Relaxed structures: In2Te

Films of In2Te with (010) faces were cut to different thicknesses. Each has the bulk's composition, and bare surfaces. The in-plane lattice was held at the bulk's, and all atoms relaxed.

In2Te (Cmcm), relaxed in r2SCAN+SOC:
{"group": "Cmcm", "cell": {"a": 4.392, "b": 13.146, "c": 6.384}, "sites": [["In", "4c", 0, 0.0109, 0.75], ["In", "4c", 0, 0.3399, 0.75], ["Te", "4c", 0, 0.3269, 0.25]]}

The (010) surface of In2Te (Cmcm), 6.5 Å film, relaxed in r2SCAN:
6
Lattice="6.3891 0 0 0 4.3941 0 0 0 17.5078" pbc="T T F"
Te 4.792 0 6.347
In 1.597 0 7.016
In 4.792 2.197 8.253
In 1.597 2.197 9.255
In 4.792 0 10.491
Te 1.597 0 11.16

The (010) surface of In2Te (Cmcm), 6.5 Å film, relaxed in PBEsol:
6
Lattice="6.2771 0 0 0 4.3471 0 0 0 17.5078" pbc="T T F"
Te 4.708 0 6.34
In 1.569 0 7.059
In 4.708 2.174 8.258
In 1.569 2.174 9.25
In 4.708 0 10.449
Te 1.569 0 11.168

The (010) surface of In2Te (Cmcm), 6.5 Å film, relaxed in r2SCAN+SOC:
6
Lattice="6.3843 0 0 0 4.3927 0 0 0 17.5078" pbc="T T F"
Te 4.788 0 6.345
In 1.596 0 7.019
In 4.788 2.196 8.254
In 1.596 2.196 9.253
In 4.788 0 10.489
Te 1.596 0 11.163

The (010) surface of In2Te (Cmcm), 12.9 Å film, relaxed in r2SCAN:
12
Lattice="6.3891 0 0 0 4.3941 0 0 0 23.9779" pbc="T T F"
Te 4.792 0 6.321
In 1.597 0 6.855
In 4.792 2.197 8.274
In 1.597 2.197 9.043
In 4.792 0 10.596
Te 1.597 0 11.032
Te 4.792 2.197 12.946
In 1.597 2.197 13.382
In 4.792 0 14.935
In 1.597 0 15.704
In 4.792 2.197 17.123
Te 1.597 2.197 17.657

The (010) surface of In2Te (Cmcm), 12.9 Å film, relaxed in PBEsol:
12
Lattice="6.2771 0 0 0 4.3471 0 0 0 23.9779" pbc="T T F"
Te 4.708 0 6.369
In 1.569 0 6.959
In 4.708 2.174 8.325
In 1.569 2.174 9.103
In 4.708 0 10.584
Te 1.569 0 11.092
Te 4.708 2.174 12.886
In 1.569 2.174 13.394
In 4.708 0 14.874
In 1.569 0 15.653
In 4.708 2.174 17.018
Te 1.569 2.174 17.609

The (010) surface of In2Te (Cmcm), 12.9 Å film, relaxed in r2SCAN+SOC:
12
Lattice="6.3843 0 0 0 4.3927 0 0 0 23.9779" pbc="T T F"
Te 4.788 0 6.317
In 1.596 0 6.857
In 4.788 2.196 8.272
In 1.596 2.196 9.041
In 4.788 0 10.591
Te 1.596 0 11.034
Te 4.788 2.196 12.944
In 1.596 2.196 13.387
In 4.788 0 14.937
In 1.596 0 15.706
In 4.788 2.196 17.12
Te 1.596 2.196 17.661

The (010) surface of In2Te (Cmcm), 19.4 Å film, relaxed in r2SCAN:
18
Lattice="6.3891 0 0 0 4.3941 0 0 0 30.448" pbc="T T F"
Te 4.792 0 6.283
In 1.597 0 6.777
In 4.792 2.197 8.252
In 1.597 2.197 8.949
In 4.792 0 10.607
Te 1.597 0 10.952
Te 4.792 2.197 12.887
In 1.597 2.197 13.235
In 4.792 0 14.957
In 1.597 0 15.491
In 4.792 2.197 17.213
Te 1.597 2.197 17.561
Te 4.792 0 19.496
In 1.597 0 19.841
In 4.792 2.197 21.499
In 1.597 2.197 22.196
In 4.792 0 23.671
Te 1.597 0 24.165

The (010) surface of In2Te (Cmcm), 19.4 Å film, relaxed in PBEsol:
18
Lattice="6.2771 0 0 0 4.3471 0 0 0 30.448" pbc="T T F"
Te 4.708 0 6.378
In 1.569 0 6.934
In 4.708 2.174 8.352
In 1.569 2.174 9.059
In 4.708 0 10.638
Te 1.569 0 11.056
Te 4.708 2.174 12.888
In 1.569 2.174 13.304
In 4.708 0 14.943
In 1.569 0 15.505
In 4.708 2.174 17.144
Te 1.569 2.174 17.56
Te 4.708 0 19.392
In 1.569 0 19.81
In 4.708 2.174 21.389
In 1.569 2.174 22.096
In 4.708 0 23.514
Te 1.569 0 24.07

The (010) surface of In2Te (Cmcm), 19.4 Å film, relaxed in r2SCAN+SOC:
18
Lattice="6.3843 0 0 0 4.3927 0 0 0 30.448" pbc="T T F"
Te 4.788 0 6.276
In 1.596 0 6.779
In 4.788 2.196 8.248
In 1.596 2.196 8.945
In 4.788 0 10.599
Te 1.596 0 10.952
Te 4.788 2.196 12.884
In 1.596 2.196 13.238
In 4.788 0 14.957
In 1.596 0 15.491
In 4.788 2.196 17.21
Te 1.596 2.196 17.564
Te 4.788 0 19.496
In 1.596 0 19.849
In 4.788 2.196 21.503
In 1.596 2.196 22.2
In 4.788 0 23.669
Te 1.596 0 24.172
